Relaxed structures: RhCo2Ni

Films of RhCo2Ni with (110) faces were cut to different thicknesses. Each has the bulk's composition, and bare surfaces. The in-plane lattice was held at the bulk's, and all atoms relaxed.

RhCo2Ni (P4mm), spin-polarized, relaxed in PBEsol:
{"group": "P4mm", "cell": {"a": 2.544, "c": 7.006}, "sites": [["Co", "1a", 0, 0, 0.9997], ["Co", "1b", 0.5, 0.5, 0.2327], ["Ni", "1a", 0, 0, 0.4712], ["Rh", "1b", 0.5, 0.5, 0.7372]]}

The (110) surface of RhCo2Ni (P4mm), 3.6 Å film, spin-polarized, relaxed in r2SCAN:
8
Lattice="7.0294 0 0 0 3.6397 0 0 0 14.7986" pbc="T T F"
Rh 1.867 0 6.473
Co 5.361 0 6.573
Co 0.048 1.82 6.593
Ni 3.685 1.82 6.59
Co 0.048 0 8.206
Ni 3.685 0 8.209
Co 5.361 1.82 8.226
Rh 1.867 1.82 8.325

The (110) surface of RhCo2Ni (P4mm), 3.6 Å film, spin-polarized, relaxed in PBEsol:
8
Lattice="7.0055 0 0 0 3.5976 0 0 0 14.7986" pbc="T T F"
Rh 1.843 0 6.473
Co 5.367 0 6.62
Co 0.048 1.799 6.622
Ni 3.665 1.799 6.6
Co 0.048 0 8.177
Ni 3.665 0 8.198
Co 5.367 1.799 8.179
Rh 1.843 1.799 8.326

The (110) surface of RhCo2Ni (P4mm), 5.4 Å film, spin-polarized, relaxed in r2SCAN:
12
Lattice="7.0294 0 0 0 3.6397 0 0 0 16.5972" pbc="T T F"
Rh 1.862 0 6.377
Co 5.359 0 6.598
Co 0.029 1.82 6.574
Ni 3.714 1.82 6.581
Co 0.095 0 8.299
Ni 3.639 0 8.299
Rh 1.853 1.82 8.299
Co 5.365 1.82 8.299
Co 5.359 0 9.999
Co 0.029 1.82 10.024
Ni 3.714 1.82 10.016
Rh 1.862 0 10.22

The (110) surface of RhCo2Ni (P4mm), 5.4 Å film, spin-polarized, relaxed in PBEsol:
12
Lattice="7.0055 0 0 0 3.5976 0 0 0 16.5972" pbc="T T F"
Rh 1.832 0 6.431
Co 5.387 0 6.609
Ni 3.714 1.799 6.6
Co 6.987 1.799 6.609
Co 0.056 0 8.299
Ni 3.674 0 8.299
Rh 1.842 1.799 8.299
Co 5.367 1.799 8.299
Co 5.387 0 9.988
Ni 3.714 1.799 9.997
Co 6.987 1.799 9.988
Rh 1.832 0 10.166

The (110) surface of RhCo2Ni (P4mm), 7.2 Å film, spin-polarized, relaxed in r2SCAN:
16
Lattice="7.0294 0 0 0 3.6397 0 0 0 18.3958" pbc="T T F"
Rh 1.861 0 6.388
Co 5.36 0 6.598
Ni 3.741 1.82 6.616
Co 7.02 1.82 6.567
Rh 1.85 1.82 8.224
Co 0.057 0 8.261
Ni 3.674 0 8.283
Co 5.386 1.82 8.335
Co 5.386 0 10.061
Co 0.057 1.82 10.135
Ni 3.674 1.82 10.113
Rh 1.85 0 10.172
Ni 3.741 0 11.78
Co 7.02 0 11.829
Co 5.36 1.82 11.798
Rh 1.861 1.82 12.008

The (110) surface of RhCo2Ni (P4mm), 7.2 Å film, spin-polarized, relaxed in PBEsol:
16
Lattice="7.0055 0 0 0 3.5976 0 0 0 18.3958" pbc="T T F"
Rh 1.818 0 6.407
Ni 3.73 1.799 6.609
Co 6.972 1.799 6.636
Co 5.392 0 6.657
Rh 1.854 1.799 8.241
Co 0.054 0 8.29
Ni 3.67 0 8.285
Co 5.362 1.799 8.338
Co 5.362 0 10.058
Co 0.054 1.799 10.106
Ni 3.67 1.799 10.111
Rh 1.854 0 10.155
Co 5.392 1.799 11.739
Ni 3.73 0 11.786
Co 6.972 0 11.759
Rh 1.818 1.799 11.989
